Relaxed structures: LaAgZn2

Films of LaAgZn2 with (110) faces were cut to different thicknesses. Each has the bulk's composition, and bare surfaces. The in-plane lattice was held at the bulk's, and all atoms relaxed.

LaAgZn2 (Fm-3m), relaxed in r2SCAN+SOC:
{"group": "Fm-3m", "cell": {"a": 6.914}, "sites": [["Ag", "4b", 0, 0, 0.5], ["La", "4a", 0, 0, 0], ["Zn", "8c", 0.25, 0.25, 0.25]]}

The (110) surface of LaAgZn2 (Fm-3m), 4.8 Å film, relaxed in r2SCAN:
8
Lattice="4.8904 0 0 0 6.9161 0 0 0 15.4135" pbc="T T F"
Zn 0 1.367 6.315
Zn 0 5.549 6.315
La 2.445 3.458 6.485
Ag 2.445 0 6.871
Ag 0 3.458 8.542
La 0 0 8.929
Zn 2.445 2.091 9.098
Zn 2.445 4.825 9.098

The (110) surface of LaAgZn2 (Fm-3m), 4.8 Å film, relaxed in PBEsol:
8
Lattice="4.8277 0 0 0 6.8275 0 0 0 15.4135" pbc="T T F"
Zn 0 1.372 6.353
Zn 0 5.455 6.353
La 2.414 3.414 6.492
Ag 2.414 0 6.909
Ag 0 3.414 8.505
La 0 0 8.922
Zn 2.414 2.042 9.06
Zn 2.414 4.786 9.06

The (110) surface of LaAgZn2 (Fm-3m), 4.8 Å film, relaxed in r2SCAN+SOC:
8
Lattice="4.889 0 0 0 6.9141 0 0 0 15.4135" pbc="T T F"
Zn 0 1.366 6.315
Zn 0 5.548 6.315
La 2.445 3.457 6.485
Ag 2.445 0 6.872
Ag 0 3.457 8.542
La 0 0 8.929
Zn 2.445 2.091 9.099
Zn 2.445 4.823 9.099

The (110) surface of LaAgZn2 (Fm-3m), 7.2 Å film, relaxed in r2SCAN:
12
Lattice="4.8904 0 0 0 6.9161 0 0 0 17.8271" pbc="T T F"
Zn 0 1.428 6.258
La 2.445 3.458 6.29
Zn 0 5.488 6.258
Ag 2.445 0 6.834
La 0 0 8.914
Zn 2.445 2.009 8.914
Ag 0 3.458 8.914
Zn 2.445 4.907 8.914
Ag 2.445 0 10.993
La 2.445 3.458 11.537
Zn 0 1.428 11.569
Zn 0 5.488 11.569

The (110) surface of LaAgZn2 (Fm-3m), 7.2 Å film, relaxed in PBEsol:
12
Lattice="4.8277 0 0 0 6.8275 0 0 0 17.8271" pbc="T T F"
Zn 0 1.448 6.326
La 2.414 3.414 6.336
Zn 0 5.379 6.326
Ag 2.414 0 6.856
La 0 0 8.914
Zn 2.414 1.963 8.914
Ag 0 3.414 8.914
Zn 2.414 4.865 8.914
Ag 2.414 0 10.971
Zn 0 1.448 11.501
La 2.414 3.414 11.491
Zn 0 5.379 11.501

The (110) surface of LaAgZn2 (Fm-3m), 7.2 Å film, relaxed in r2SCAN+SOC:
12
Lattice="4.889 0 0 0 6.9141 0 0 0 17.8271" pbc="T T F"
Zn 0 1.425 6.256
La 2.445 3.457 6.291
Zn 0 5.489 6.256
Ag 2.445 0 6.834
La 0 0 8.914
Zn 2.445 2.008 8.914
Ag 0 3.457 8.914
Zn 2.445 4.906 8.914
Ag 2.445 0 10.993
La 2.445 3.457 11.536
Zn 0 1.425 11.572
Zn 0 5.489 11.572

The (110) surface of LaAgZn2 (Fm-3m), 9.7 Å film, relaxed in r2SCAN:
16
Lattice="4.8904 0 0 0 6.9161 0 0 0 20.2406" pbc="T T F"
Zn 0 1.393 5.968
Zn 0 5.523 5.968
La 2.445 3.458 6.317
Ag 2.445 0 6.662
La 0 0 8.677
Zn 2.445 1.957 8.938
Zn 2.445 4.959 8.938
Ag 0 3.458 9.167
Ag 2.445 0 11.074
Zn 0 1.501 11.303
Zn 0 5.415 11.303
La 2.445 3.458 11.563
Ag 0 3.458 13.579
La 0 0 13.923
Zn 2.445 2.065 14.273
Zn 2.445 4.851 14.273

The (110) surface of LaAgZn2 (Fm-3m), 9.7 Å film, relaxed in PBEsol:
16
Lattice="4.8277 0 0 0 6.8275 0 0 0 20.2406" pbc="T T F"
Zn 0 1.416 6.086
Zn 0 5.412 6.086
La 2.414 3.414 6.42
Ag 2.414 0 6.728
La 0 0 8.714
Zn 2.414 1.885 8.975
Zn 2.414 4.942 8.975
Ag 0 3.414 9.107
Ag 2.414 0 11.134
Zn 0 1.529 11.265
Zn 0 5.299 11.265
La 2.414 3.414 11.527
Ag 0 3.414 13.512
La 0 0 13.821
Zn 2.414 1.998 14.154
Zn 2.414 4.83 14.154

The (110) surface of LaAgZn2 (Fm-3m), 9.7 Å film, relaxed in r2SCAN+SOC:
16
Lattice="4.889 0 0 0 6.9141 0 0 0 20.2406" pbc="T T F"
Zn 0 1.392 5.966
Zn 0 5.522 5.966
La 2.445 3.457 6.321
Ag 2.445 0 6.66
La 0 0 8.675
Zn 2.445 1.955 8.941
Zn 2.445 4.959 8.941
Ag 0 3.457 9.167
Ag 2.445 0 11.073
Zn 0 1.502 11.3
Zn 0 5.412 11.3
La 2.445 3.457 11.565
Ag 0 3.457 13.58
La 0 0 13.919
Zn 2.445 2.065 14.275
Zn 2.445 4.849 14.275

The (110) surface of LaAgZn2 (Fm-3m), 12.1 Å film, relaxed in r2SCAN:
20
Lattice="4.8904 0 0 0 6.9161 0 0 0 22.6541" pbc="T T F"
La 2.445 3.458 6.129
Zn 0 1.611 6.401
Zn 0 5.305 6.401
Ag 2.445 0 6.772
Zn 2.445 1.959 8.727
Zn 2.445 4.957 8.727
La 0 0 8.919
Ag 0 3.458 8.855
Ag 2.445 0 11.327
Zn 0 1.782 11.327
La 2.445 3.458 11.327
Zn 0 5.135 11.327
La 0 0 13.735
Ag 0 3.458 13.799
Zn 2.445 1.959 13.927
Zn 2.445 4.957 13.927
Ag 2.445 0 15.882
Zn 0 1.611 16.253
Zn 0 5.305 16.253
La 2.445 3.458 16.526

The (110) surface of LaAgZn2 (Fm-3m), 12.1 Å film, relaxed in PBEsol:
20
Lattice="4.8277 0 0 0 6.8275 0 0 0 22.6541" pbc="T T F"
La 2.414 3.414 6.29
Zn 0 1.517 6.389
Zn 0 5.311 6.389
Ag 2.414 0 6.797
Zn 2.414 1.883 8.821
Zn 2.414 4.945 8.821
La 0 0 8.927
Ag 0 3.414 8.884
Ag 2.414 0 11.327
Zn 0 1.732 11.327
La 2.414 3.414 11.327
Zn 0 5.095 11.327
La 0 0 13.727
Zn 2.414 1.883 13.833
Ag 0 3.414 13.77
Zn 2.414 4.945 13.833
Ag 2.414 0 15.857
Zn 0 1.517 16.266
Zn 0 5.311 16.266
La 2.414 3.414 16.365

The (110) surface of LaAgZn2 (Fm-3m), 12.1 Å film, relaxed in r2SCAN+SOC:
20
Lattice="4.889 0 0 0 6.9141 0 0 0 22.6541" pbc="T T F"
La 2.445 3.457 6.131
Zn 0 1.607 6.398
Zn 0 5.307 6.398
Ag 2.445 0 6.774
Zn 2.445 1.957 8.729
Zn 2.445 4.957 8.729
La 0 0 8.918
Ag 0 3.457 8.855
Ag 2.445 0 11.327
Zn 0 1.779 11.327
La 2.445 3.457 11.327
Zn 0 5.135 11.327
La 0 0 13.736
Ag 0 3.457 13.799
Zn 2.445 1.957 13.925
Zn 2.445 4.957 13.925
Ag 2.445 0 15.88
Zn 0 1.607 16.256
Zn 0 5.307 16.256
La 2.445 3.457 16.524
